Relaxed structures: Ti2WAl2

Hydrostatic pressure was applied to Ti2WAl2. The atoms and the lattice relaxed at each pressure.

Ti2WAl2 (C2/m), relaxed in BEEF-vdW (VASP):
{"group": "C2/m", "cell": {"a": 12.948, "b": 4.497, "c": 2.821, "beta": 101.41}, "sites": [["Al", "4i", 0.1944, 0, 0.4997], ["Ti", "4i", 0.1033, 0.5, 0.84], ["W", "2a", 0, 0, 0]]}

Ti2WAl2 (C2/m), relaxed in HSE06 (our DFT code):
{"group": "C2/m", "cell": {"a": 12.779, "b": 4.521, "c": 2.805, "beta": 100.95}, "sites": [["Al", "4i", 0.1932, 0, 0.4996], ["Ti", "4i", 0.102, 0.5, 0.8375], ["W", "2a", 0, 0, 0]]}

Ti2WAl2 (C2/m), at 5 GPa, relaxed in r2SCAN (our DFT code):
{"group": "C2/m", "cell": {"a": 12.785, "b": 4.422, "c": 2.784, "beta": 101.46}, "sites": [["Al", "4i", 0.1945, 0, 0.4994], ["Ti", "4i", 0.104, 0.5, 0.8413], ["W", "2a", 0, 0, 0]]}

Ti2WAl2 (C2/m), at 5 GPa, relaxed in PBEsol (our DFT code):
{"group": "C2/m", "cell": {"a": 12.746, "b": 4.392, "c": 2.766, "beta": 101.53}, "sites": [["Al", "4i", 0.1945, 0, 0.5036], ["Ti", "4i", 0.1032, 0.5, 0.8414], ["W", "2a", 0, 0, 0]]}

Ti2WAl2 (C2/m), at 5 GPa, relaxed in BEEF-vdW (VASP):
{"group": "C2/m", "cell": {"a": 12.824, "b": 4.442, "c": 2.789, "beta": 101.5}, "sites": [["Al", "4i", 0.1949, 0, 0.5021], ["Ti", "4i", 0.1041, 0.5, 0.8405], ["W", "2a", 0, 0, 0]]}

Ti2WAl2 (C2/m), at 5 GPa, relaxed in HSE06 (our DFT code):
{"group": "C2/m", "cell": {"a": 12.684, "b": 4.455, "c": 2.779, "beta": 101.15}, "sites": [["Al", "4i", 0.1939, 0, 0.5003], ["Ti", "4i", 0.103, 0.5, 0.8386], ["W", "2a", 0, 0, 0]]}

Ti2WAl2 (C2/m), at 5 GPa, relaxed in HSEsol (our DFT code):
{"group": "C2/m", "cell": {"a": 12.63, "b": 4.416, "c": 2.764, "beta": 101.23}, "sites": [["Al", "4i", 0.194, 0, 0.5019], ["Ti", "4i", 0.1027, 0.5, 0.8389], ["W", "2a", 0, 0, 0]]}

Ti2WAl2 (C2/m), at 10 GPa, relaxed in r2SCAN (our DFT code):
{"group": "C2/m", "cell": {"a": 12.682, "b": 4.375, "c": 2.757, "beta": 101.55}, "sites": [["Al", "4i", 0.1949, 0, 0.5016], ["Ti", "4i", 0.1046, 0.5, 0.8419], ["W", "2a", 0, 0, 0]]}

Ti2WAl2 (C2/m), at 10 GPa, relaxed in PBEsol (our DFT code):
{"group": "C2/m", "cell": {"a": 12.636, "b": 4.349, "c": 2.739, "beta": 101.56}, "sites": [["Al", "4i", 0.195, 0, 0.506], ["Ti", "4i", 0.1038, 0.5, 0.8419], ["W", "2a", 0, 0, 0]]}

Ti2WAl2 (C2/m), at 10 GPa, relaxed in BEEF-vdW (VASP):
{"group": "C2/m", "cell": {"a": 12.713, "b": 4.395, "c": 2.76, "beta": 101.55}, "sites": [["Al", "4i", 0.1953, 0, 0.5042], ["Ti", "4i", 0.1047, 0.5, 0.8409], ["W", "2a", 0, 0, 0]]}

Ti2WAl2 (C2/m), at 10 GPa, relaxed in HSE06 (our DFT code):
{"group": "C2/m", "cell": {"a": 12.591, "b": 4.403, "c": 2.755, "beta": 101.26}, "sites": [["Al", "4i", 0.1944, 0, 0.5015], ["Ti", "4i", 0.1037, 0.5, 0.8394], ["W", "2a", 0, 0, 0]]}

Ti2WAl2 (C2/m), at 10 GPa, relaxed in HSEsol (our DFT code):
{"group": "C2/m", "cell": {"a": 12.539, "b": 4.367, "c": 2.741, "beta": 101.34}, "sites": [["Al", "4i", 0.1945, 0, 0.5035], ["Ti", "4i", 0.1034, 0.5, 0.8396], ["W", "2a", 0, 0, 0]]}

Ti2WAl2 (C2/m), at 15 GPa, relaxed in r2SCAN (our DFT code):
{"group": "C2/m", "cell": {"a": 12.587, "b": 4.334, "c": 2.732, "beta": 101.59}, "sites": [["Al", "4i", 0.1953, 0, 0.5037], ["Ti", "4i", 0.105, 0.5, 0.8423], ["W", "2a", 0, 0, 0]]}

Ti2WAl2 (C2/m), at 15 GPa, relaxed in PBEsol (our DFT code):
{"group": "C2/m", "cell": {"a": 12.538, "b": 4.31, "c": 2.714, "beta": 101.59}, "sites": [["Al", "4i", 0.1953, 0, 0.5082], ["Ti", "4i", 0.1043, 0.5, 0.8423], ["W", "2a", 0, 0, 0]]}

Ti2WAl2 (C2/m), at 15 GPa, relaxed in BEEF-vdW (VASP):
{"group": "C2/m", "cell": {"a": 12.614, "b": 4.352, "c": 2.735, "beta": 101.6}, "sites": [["Al", "4i", 0.1956, 0, 0.5063], ["Ti", "4i", 0.1052, 0.5, 0.8412], ["W", "2a", 0, 0, 0]]}

Ti2WAl2 (C2/m), at 15 GPa, relaxed in HSE06 (our DFT code):
{"group": "C2/m", "cell": {"a": 12.507, "b": 4.356, "c": 2.733, "beta": 101.37}, "sites": [["Al", "4i", 0.1948, 0, 0.503], ["Ti", "4i", 0.1042, 0.5, 0.84], ["W", "2a", 0, 0, 0]]}

Ti2WAl2 (C2/m), at 15 GPa, relaxed in HSEsol (our DFT code):
{"group": "C2/m", "cell": {"a": 12.458, "b": 4.321, "c": 2.719, "beta": 101.45}, "sites": [["Al", "4i", 0.1949, 0, 0.5049], ["Ti", "4i", 0.1039, 0.5, 0.8403], ["W", "2a", 0, 0, 0]]}
